Relaxed structures: Si3GeSn2

Films of Si3GeSn2 with (11-20) faces were cut to different thicknesses. Hydrogen caps every broken bond. Indices refer to the conventional cell of the ordered crystal (P3m1). The in-plane lattice was held at the bulk's, and all atoms relaxed.

The (11-20) surface of Si3GeSn2 (P3m1), 4.1 Å film, hydrogen-capped, relaxed in PBEsol (GPAW):
24
Lattice="10.1321 0 0 0 7.1678 0 0 0 17.9003" pbc="T T F"
H 5.245 6.8 6.465
H 8.824 2.127 6.554
H 2.344 0.59 6.739
H 5.419 2.772 6.746
H 8.925 5.271 6.66
H 2.031 4.141 6.759
Sn 9.321 1.224 7.938
Si 4.935 3.561 7.938
Sn 5.832 5.971 7.859
Si 8.406 5.994 7.877
Si 2.596 3.522 8.013
Ge 1.807 1.251 8.051
Ge 1.807 4.835 9.849
Si 2.596 7.106 9.887
Sn 5.832 2.387 10.042
Si 8.406 2.411 10.023
Sn 9.321 4.808 9.962
Si 4.935 7.145 9.962
H 2.031 0.557 11.142
H 8.925 1.687 11.24
H 2.344 4.174 11.161
H 5.419 6.356 11.154
H 8.824 5.711 11.347
H 5.245 3.216 11.436

The (11-20) surface of Si3GeSn2 (P3m1), 6.2 Å film, hydrogen-capped, relaxed in PBEsol (GPAW):
30
Lattice="10.1321 0 0 0 7.1678 0 0 0 19.9695" pbc="T T F"
H 8.89 2.087 6.491
H 5.269 6.857 6.487
H 5.331 2.802 6.675
H 8.927 5.219 6.669
H 2.42 0.61 6.792
H 1.937 4.149 6.839
Sn 9.35 1.198 7.9
Si 4.897 3.581 7.892
Sn 5.84 5.973 7.857
Si 8.42 5.974 7.873
Ge 1.834 1.239 8.101
Si 2.563 3.546 8.074
Sn 5.826 2.403 9.985
Si 8.412 2.376 9.985
Ge 1.819 4.813 9.985
Sn 9.303 4.792 9.985
Si 2.616 7.131 9.985
Si 4.965 7.138 9.985
Ge 1.834 1.239 11.868
Si 2.563 3.546 11.895
Sn 9.35 1.198 12.069
Si 4.897 3.581 12.077
Sn 5.84 5.973 12.112
Si 8.42 5.974 12.096
H 1.937 4.149 13.131
H 2.42 0.61 13.178
H 5.331 2.802 13.295
H 8.927 5.219 13.3
H 8.89 2.087 13.478
H 5.269 6.857 13.482

The (11-20) surface of Si3GeSn2 (P3m1), 8.3 Å film, hydrogen-capped, relaxed in PBEsol (GPAW):
36
Lattice="10.1321 0 0 0 7.1678 0 0 0 22.0386" pbc="T T F"
H 8.92 2.077 6.459
H 5.286 6.855 6.455
H 5.293 2.808 6.653
H 8.912 5.212 6.651
H 2.467 0.608 6.851
H 1.896 4.159 6.902
Sn 5.834 5.977 7.84
Sn 9.36 1.189 7.875
Si 4.884 3.59 7.879
Si 8.419 5.969 7.861
Ge 1.834 1.239 8.139
Si 2.556 3.551 8.117
Sn 5.836 2.4 9.957
Si 8.42 2.375 9.952
Sn 9.313 4.787 9.975
Si 2.6 7.147 10.041
Si 4.949 7.149 9.963
Ge 1.834 4.803 10.051
Ge 1.834 1.219 11.988
Si 2.6 3.563 11.997
Sn 9.313 1.203 12.064
Si 4.949 3.565 12.076
Sn 5.836 5.984 12.082
Si 8.42 5.959 12.086
Ge 1.834 4.823 13.899
Si 2.556 7.135 13.921
Si 4.884 0.006 14.16
Sn 5.834 2.393 14.199
Si 8.419 2.385 14.178
Sn 9.36 4.773 14.164
H 1.896 0.575 15.137
H 2.467 4.192 15.188
H 8.912 1.628 15.388
H 5.293 6.392 15.386
H 5.286 3.272 15.584
H 8.92 5.661 15.58
